Relaxed structures: Ni5GeSi

In Ni5GeSi, every Si atom was replaced by Al, Ga or Sn. Each began in the structure of Ni5GeSi, and the atoms and the lattice relaxed within its symmetry.

Ni5GeSi (P4/mmm), relaxed in AM05 (VASP):
{"group": "P4/mmm", "cell": {"a": 3.603, "c": 6.129}, "sites": [["Ge", "1c", 0.5, 0.5, 0], ["Ni", "1a", 0, 0, 0], ["Ni", "4i", 0, 0.5, 0.2786], ["Si", "1b", 0, 0, 0.5]]}

Ni5GeSi (P4/mmm), relaxed in r2SCAN+rVV10 (our DFT code):
{"group": "P4/mmm", "cell": {"a": 3.607, "c": 6.12}, "sites": [["Ge", "1c", 0.5, 0.5, 0], ["Ni", "1a", 0, 0, 0], ["Ni", "4i", 0, 0.5, 0.2787], ["Si", "1b", 0, 0, 0.5]]}

Ni5GeSi (P4/mmm), relaxed in BLYP (SIESTA):
{"group": "P4/mmm", "cell": {"a": 3.708, "c": 6.357}, "sites": [["Ge", "1c", 0.5, 0.5, 0], ["Ni", "1a", 0, 0, 0], ["Ni", "4i", 0, 0.5, 0.2794], ["Si", "1b", 0, 0, 0.5]]}

Ni5GeAl (P4/mmm), unstable to distortion according to a learned potential, relaxed in PBEsol (our DFT code):
{"group": "P4/mmm", "cell": {"a": 3.587, "c": 6.498}, "sites": [["Al", "1b", 0, 0, 0.5], ["Ge", "1c", 0.5, 0.5, 0], ["Ni", "1a", 0, 0, 0], ["Ni", "4i", 0, 0.5, 0.258]]}

Ni5GeAl (P4/mmm), unstable to distortion according to a learned potential, relaxed in AM05 (VASP):
{"group": "P4/mmm", "cell": {"a": 3.588, "c": 6.482}, "sites": [["Al", "1b", 0, 0, 0.5], ["Ge", "1c", 0.5, 0.5, 0], ["Ni", "1a", 0, 0, 0], ["Ni", "4i", 0, 0.5, 0.2579]]}

Ni5GeAl (P4/mmm), unstable to distortion according to a learned potential, relaxed in r2SCAN+rVV10 (our DFT code):
{"group": "P4/mmm", "cell": {"a": 3.629, "c": 6.323}, "sites": [["Al", "1b", 0, 0, 0.5], ["Ge", "1c", 0.5, 0.5, 0], ["Ni", "1a", 0, 0, 0], ["Ni", "4i", 0, 0.5, 0.2597]]}

Ni5GeAl (P4/mmm), unstable to distortion according to a learned potential, relaxed in TM (VASP):
{"group": "P4/mmm", "cell": {"a": 3.588, "c": 6.48}, "sites": [["Al", "1b", 0, 0, 0.5], ["Ge", "1c", 0.5, 0.5, 0], ["Ni", "1a", 0, 0, 0], ["Ni", "4i", 0, 0.5, 0.2601]]}

Ni5GeAl (P4/mmm), unstable to distortion according to a learned potential, relaxed in HSE06 (our DFT code) (doubtful: it relaxed to a cell whose proportions differ from the given one's by over 8%):
{"group": "P4/mmm", "cell": {"a": 3.773, "c": 5.878}, "sites": [["Al", "1b", 0, 0, 0.5], ["Ge", "1c", 0.5, 0.5, 0], ["Ni", "1a", 0, 0, 0], ["Ni", "4i", 0, 0.5, 0.2601]]}

Ni5GeAl (P4/mmm), unstable to distortion according to a learned potential, relaxed in BLYP (SIESTA):
{"group": "P4/mmm", "cell": {"a": 3.704, "c": 6.676}, "sites": [["Al", "1b", 0, 0, 0.5], ["Ge", "1c", 0.5, 0.5, 0], ["Ni", "1a", 0, 0, 0], ["Ni", "4i", 0, 0.5, 0.2596]]}

Ni5GeGa (P4/mmm), relaxed in PBEsol (our DFT code):
{"group": "P4/mmm", "cell": {"a": 3.587, "c": 6.479}, "sites": [["Ga", "1b", 0, 0, 0.5], ["Ge", "1c", 0.5, 0.5, 0], ["Ni", "1a", 0, 0, 0], ["Ni", "4i", 0, 0.5, 0.2592]]}

Ni5GeGa (P4/mmm), relaxed in AM05 (VASP):
{"group": "P4/mmm", "cell": {"a": 3.583, "c": 6.473}, "sites": [["Ga", "1b", 0, 0, 0.5], ["Ge", "1c", 0.5, 0.5, 0], ["Ni", "1a", 0, 0, 0], ["Ni", "4i", 0, 0.5, 0.2591]]}

Ni5GeGa (P4/mmm), relaxed in r2SCAN+rVV10 (our DFT code):
{"group": "P4/mmm", "cell": {"a": 3.599, "c": 6.419}, "sites": [["Ga", "1b", 0, 0, 0.5], ["Ge", "1c", 0.5, 0.5, 0], ["Ni", "1a", 0, 0, 0], ["Ni", "4i", 0, 0.5, 0.2595]]}

Ni5GeGa (P4/mmm), relaxed in TM (VASP):
{"group": "P4/mmm", "cell": {"a": 3.582, "c": 6.496}, "sites": [["Ga", "1b", 0, 0, 0.5], ["Ge", "1c", 0.5, 0.5, 0], ["Ni", "1a", 0, 0, 0], ["Ni", "4i", 0, 0.5, 0.2601]]}

Ni5GeGa (P4/mmm), relaxed in HSE06 (our DFT code):
{"group": "P4/mmm", "cell": {"a": 3.591, "c": 6.514}, "sites": [["Ga", "1b", 0, 0, 0.5], ["Ge", "1c", 0.5, 0.5, 0], ["Ni", "1a", 0, 0, 0], ["Ni", "4i", 0, 0.5, 0.2591]]}

Ni5GeGa (P4/mmm), relaxed in BLYP (SIESTA):
{"group": "P4/mmm", "cell": {"a": 3.699, "c": 6.729}, "sites": [["Ga", "1b", 0, 0, 0.5], ["Ge", "1c", 0.5, 0.5, 0], ["Ni", "1a", 0, 0, 0], ["Ni", "4i", 0, 0.5, 0.2577]]}

Ni5GeSn (P4/mmm), relaxed in PBEsol (our DFT code):
{"group": "P4/mmm", "cell": {"a": 3.562, "c": 7.085}, "sites": [["Ge", "1c", 0.5, 0.5, 0], ["Ni", "1a", 0, 0, 0], ["Ni", "4i", 0, 0.5, 0.238], ["Sn", "1b", 0, 0, 0.5]]}

Ni5GeSn (P4/mmm), relaxed in AM05 (VASP):
{"group": "P4/mmm", "cell": {"a": 3.559, "c": 7.074}, "sites": [["Ge", "1c", 0.5, 0.5, 0], ["Ni", "1a", 0, 0, 0], ["Ni", "4i", 0, 0.5, 0.2379], ["Sn", "1b", 0, 0, 0.5]]}

Ni5GeSn (P4/mmm), relaxed in r2SCAN+rVV10 (our DFT code):
{"group": "P4/mmm", "cell": {"a": 3.571, "c": 7.044}, "sites": [["Ge", "1c", 0.5, 0.5, 0], ["Ni", "1a", 0, 0, 0], ["Ni", "4i", 0, 0.5, 0.2376], ["Sn", "1b", 0, 0, 0.5]]}

Ni5GeSn (P4/mmm), relaxed in TM (VASP):
{"group": "P4/mmm", "cell": {"a": 3.551, "c": 7.13}, "sites": [["Ge", "1c", 0.5, 0.5, 0], ["Ni", "1a", 0, 0, 0], ["Ni", "4i", 0, 0.5, 0.2379], ["Sn", "1b", 0, 0, 0.5]]}

Ni5GeSn (P4/mmm), relaxed in HSE06 (our DFT code):
{"group": "P4/mmm", "cell": {"a": 3.612, "c": 6.935}, "sites": [["Ge", "1c", 0.5, 0.5, 0], ["Ni", "1a", 0, 0, 0], ["Ni", "4i", 0, 0.5, 0.2384], ["Sn", "1b", 0, 0, 0.5]]}

Ni5GeSn (P4/mmm), relaxed in BLYP (SIESTA):
{"group": "P4/mmm", "cell": {"a": 3.693, "c": 7.294}, "sites": [["Ge", "1c", 0.5, 0.5, 0], ["Ni", "1a", 0, 0, 0], ["Ni", "4i", 0, 0.5, 0.2372], ["Sn", "1b", 0, 0, 0.5]]}
